Monoclinic Zr2SnS6 from first principles

Zr2SnS6 was modelled from Zr2TiS6 (C2/m) by replacing Ti by Sn.

Method
r2SCAN+rVV10: meta-GGA DFT (our DFT code), gave the structure
HSE06: hybrid DFT (our DFT code), at the r2SCAN+rVV10 geometry
rVV10: plane-wave DFT (our DFT code), relaxed for itself

Computing times, on virtual CPUs of a shared AMD EPYC server
Method | k-points | One run
r2SCAN+rVV10 (our DFT code) | 9×9×4 | 2.2 min on 1 CPU
rVV10 (our DFT code) | 9×9×4 | 86 s on 1 CPU
r2SCAN (our DFT code) | 9×9×4 | 89 s on 1 CPU
TASK (VASP) | 9×9×4 | not given
HSE06 (our DFT code) | 9×9×4 | 3 min on 8 CPUs
One run is the wall time to compute the 9-atom cell from scratch, at fixed geometry with those k-points, plus any analysis of its bands, orbitals and charges, which differs between methods.

The formation energy's elemental references include the S8 molecule.

Structure
The crystal is monoclinic (C2/m). Its primitive cell in fractional coordinates:
a, b, c = 3.661, 6.945, 8.765 Å; α, β, γ = 104.07°, 90°, 105.28°
S 0.976 0.952 0.6931
S 0.024 0.048 0.3069
S 0.7024 0.4048 0.642
S 0.2976 0.5952 0.358
S 0.6366 0.2732 0.0349
S 0.3634 0.7268 0.9651
Sn 0 0 0
Zr 0.6601 0.3202 0.3448
Zr 0.3399 0.6798 0.6552

Zr has 6 S at 2.52 to 2.65 Å; Sn has 6 S at 2.55 to 2.63 Å.

Properties
Property | r2SCAN+rVV10 | HSE06 | rVV10
Band gap (eV) | 0.99 | 1.50 | 0.52
Formation energy (eV/atom) | −1.415 | n/a | −1.267
Volume per atom (Å³) | 23.12 | n/a | 23.51
Harmonic-mean electron mass (m_e) | 0.616 | 0.572 | 0.626
Harmonic-mean hole mass (m_e) | 0.92 | 0.88 | 0.66
Highest TO phonon at Γ (cm⁻¹) | 339 | n/a | 320

In r2SCAN+rVV10 the gap is indirect; the valence edge is mainly S p; the conduction edge is mainly Zr d, S p and Sn s. Local-orbital LDA in the program SIESTA disagrees on the volume per atom, giving 21.23 Å³.

Stability
At 0 K, r2SCAN+rVV10 finds no imaginary vibration at the zone centre.